Relaxed structures: CaB6

In CaB6, one Ca atom in 8 was replaced by Sr or Hf. All runs used one cell of 56 atoms, in which the atoms and the lattice relaxed.

CaB6 (Pm-3m), relaxed in PBE (VASP):
{"group": "Pm-3m", "cell": {"a": 4.148}, "sites": [["B", "6f", 0.2016, 0.5, 0.5], ["Ca", "1a", 0, 0, 0]]}

Sr substituting for Ca in CaB6 (Pm-3m), 1 in 8, relaxed in PBE (VASP):
{"group": "Pm-3m", "cell": {"a": 8.309}, "sites": [["B", "24m", 0.1011, 0.2506, 0.2506], ["B", "24m", 0.2504, 0.2504, 0.3994], ["Ca", "1b", 0.5, 0.5, 0.5], ["Ca", "3c", 0, 0.5, 0.5], ["Ca", "3d", 0, 0, 0.5], ["Sr", "1a", 0, 0, 0]]}

Hf substituting for Ca in CaB6 (Pm-3m), 1 in 8, spin-polarized, relaxed in PBE (VASP):
{"group": "P4mm", "cell": {"a": 8.265, "c": 8.301}, "sites": [["B", "4d", 0.2435, 0.2435, 0.1024], ["B", "4d", 0.2444, 0.2444, 0.9016], ["B", "4d", 0.2544, 0.2544, 0.4002], ["B", "4d", 0.2551, 0.2551, 0.6013], ["B", "8g", 0.1001, 0.2484, 0.7449], ["B", "8g", 0.1005, 0.2498, 0.2553], ["B", "8g", 0.2487, 0.399, 0.7571], ["B", "8g", 0.2496, 0.3991, 0.2467], ["Ca", "1a", 0, 0, 0.4772], ["Ca", "1b", 0.5, 0.5, 0.0104], ["Ca", "1b", 0.5, 0.5, 0.5005], ["Ca", "2c", 0, 0.5, 0.0117], ["Ca", "2c", 0, 0.5, 0.4977], ["Hf", "1a", 0, 0, 0.9033]]}
